Crystal record: Li4SnSiP4 (Amm2)

This crystal was derived from Li4PbSiP4 (Amm2; itself made from Au2PbP2 by substitution) by replacing Pb by Sn.

The geometry is from PBEsol (GPAW, 550 eV cutoff) under symmetry constraints. Values from the machine-learned potential SevenNet-l3i5 follow a separate relaxation.

Computing times, on virtual CPUs of a shared server
Method | k-points | One run
PBEsol (GPAW) | 3×11×11 | 2.8 min on 4 CPUs
SevenNet-l3i5 | n/a | under 1 s on 1 CPU
One run is the wall time to compute the 10-atom cell from scratch, at fixed geometry with those k-points, plus any analysis of its bands, orbitals and charges, which differs between methods.

A machine-learned potential finds that this structure, once disturbed, distorts and gains at least 99 meV per atom. The density of states is a broadened average over interpolated bands, and can be 20% or more from the value at the Fermi level itself. The formation energy's elemental references include orthorhombic P.

The crystal is orthorhombic (Amm2). Its primitive cell in fractional coordinates:
a, b, c = 10.355, 5.635, 5.635 Å; α, β, γ = 33.25°, 90°, 90°
Li 0.3066 0.9382 0.9382
Li 0.5 0.3088 0.3088
Li 0.6934 0.9382 0.9382
Li 0 0.8705 0.8705
Si 0.5 0.5687 0.5687
P 0.6744 0.1619 0.1619
P 0.193 0.7344 0.7344
P 0.807 0.7344 0.7344
P 0.3256 0.1619 0.1619
Sn 0 0.583 0.583

Property | Method and value
Formation energy (eV/atom) | PBEsol gives −0.170, SevenNet-l3i5 gives −0.178
Volume per atom (Å³) | PBEsol gives 18.03, SevenNet-l3i5 gives 18.98
Density of states at E_F (states/eV per atom) | PBEsol gives 0.22

It has no band gap in PBEsol.

At 0 K, SevenNet-l3i5 finds it unstable, with imaginary vibration at the zone centre (down to 72i cm⁻¹).